Relaxed structures: Fe4Pt3Ni

In Fe4Pt3Ni, every Ni atom was replaced by Mn, Co or Pd. Each began in the structure of Fe4Pt3Ni, and the atoms and the lattice relaxed within its symmetry.

Fe4Pt3Mn (C2/m), spin-polarized, relaxed in r2SCAN:
{"group": "C2/m", "cell": {"a": 8.572, "b": 3.722, "c": 7.756, "beta": 116.53}, "sites": [["Fe", "4i", 0.2444, 0, 0.8702], ["Fe", "4i", 0.2483, 0.5, 0.6206], ["Mn", "2a", 0, 0, 0], ["Pt", "2c", 0, 0, 0.5], ["Pt", "4i", 0.0013, 0.5, 0.759]]}

Fe4Pt3Co (C2/m), spin-polarized, relaxed in r2SCAN:
{"group": "C2/m", "cell": {"a": 8.111, "b": 3.931, "c": 7.623, "beta": 118.31}, "sites": [["Co", "2a", 0, 0, 0], ["Fe", "4i", 0.2455, 0, 0.3527], ["Fe", "4i", 0.2477, 0, 0.8905], ["Pt", "2c", 0, 0, 0.5], ["Pt", "4i", 0.014, 0.5, 0.2532]]}

Fe4Pt3Pd (C2/m), spin-polarized, relaxed in r2SCAN:
{"group": "C2/m", "cell": {"a": 8.363, "b": 3.876, "c": 7.72, "beta": 117.55}, "sites": [["Fe", "4i", 0.2486, 0.5, 0.1284], ["Fe", "4i", 0.249, 0, 0.3782], ["Pd", "2a", 0, 0, 0], ["Pt", "2c", 0, 0, 0.5], ["Pt", "4i", 0.0064, 0.5, 0.7548]]}
